Cubic TiIrZnAl from first principles

The starting structure is a calculated one from the Alexandria database (agm002327199).

r2SCAN: meta-GGA DFT (VASP), gave the structure
G0W0@r2SCAN: many-body GW (VASP), at the r2SCAN geometry

Computing times, on virtual CPUs of a shared Intel Xeon server
Method | k-points | One run
r2SCAN (VASP) | 10×10×10 | not given
SCAN (VASP) | 10×10×10 | not given
CAM-B3LYP (VASP) | 6×6×6 | not given
HSE06 (VASP) | 6×6×6 | not given
G0W0@r2SCAN (VASP) | 6×6×6 | not given
evGW@r2SCAN (VASP) | 4×4×4 | not given
RPA@r2SCAN (VASP) | n/a | not given
PBEsol+DMFT (w2dynamics) | 18×18×18 | 4.8 min on 8 CPUs
One run is the wall time to compute the 4-atom cell from scratch, at fixed geometry with those k-points, plus any analysis of its bands, orbitals and charges, which differs between methods. The RPA's time for a cell covers about twenty starts of its program, on the primitive cell and several k-meshes, which count as one run. DMFT's k-points and times are for primitive cells, which can have fewer atoms, and one run covers its bands and all the iterations of its loop.

The G0W0@r2SCAN gap is rough, as its basis and k-mesh aren't fully converged. Spin-orbit coupling is left out of the gap, though the crystal holds Ir. A mobility here is the drift mobility that phonons alone allow, with no impurities, defects or alloy disorder; a Hall mobility can be 0.6 to 2 times that. It is from the Boltzmann equation at the r2SCAN geometry, with bands fitted to a separate HSE06 run and spin–orbit coupling added. The phonons and couplings are PBEsol's, as the program for them takes no meta-GGA. The phonons are adjusted to match the speeds of sound and zone-centre vibrations of r2SCAN (VASP), and PBEsol's permittivity is lowered by a rule tuned to measured ones. In tests with r2SCAN the mobility was 0.7 to 1.2 times the highest measured one for the purest crystals (Si, Ge, GaAs and InP). Across 33 crystals this ratio was typically 1.3, as it was with PBEsol, and between 0.8 and 5 in four cases out of five. A change of under about 10% can be numerical.

Property | r2SCAN | G0W0@r2SCAN
Band gap (eV) | 0.42 | 0.64
Formation energy (eV/atom) | −0.756 | n/a
Volume per atom (Å³) | 14.32 | n/a
Electron mobility at 300 K (mean over directions), in cm²/(V s) | 31.7 | n/a

In r2SCAN the gap is indirect; the valence edge is mainly Ti d and Ir d; the conduction edge is mainly Ir d. evGW@r2SCAN tends to overestimate gaps. The self-consistent evGW@r2SCAN in the program VASP gives a band gap of 0.67 eV. CAM-B3LYP typically makes a semiconductor's gap 2.5 eV too wide. The hybrid CAM-B3LYP in the program VASP disagrees on the band gap, giving 2.83 eV. BLYP in the program VASP disagrees on the band gap, giving 0.14 eV. Dynamical mean-field theory (PBEsol+DMFT in w2dynamics; U = 3.7 eV and J = 0.57 eV on Ti d) describes the paramagnet at 600 K. Such results depend on U and J, and a gap is typically 0.6 eV off. The paramagnet is an insulator, whose states are 54% Ti d just below the gap and 47% just above. It has a gap of about 0.3 eV and no large unscreened d moment.

At 0 K, r2SCAN finds no imaginary vibration at the zone centre, though the machine-learned potential PET-MAD-S 1.6 finds a vibration that is very soft or unstable. The RPA's numerical error is about 5 meV per atom in a crystal with a clear gap and 15 in one without, or at times three times that, so it doesn't resolve smaller differences. In RPA@r2SCAN (VASP), at the r2SCAN geometry, this crystal's formation energy from the elements is −0.676 eV/atom.

{"space_group": "F-43m (No. 216)", "abc_angstrom": [6.12, 6.12, 6.12], "angles": [90, 90, 90], "sites": [["Al", "4b", 0, 0, 0.5], ["Ti", "4a", 0, 0, 0], ["Zn", "4d", 0.25, 0.25, 0.75], ["Ir", "4c", 0.25, 0.25, 0.25]]}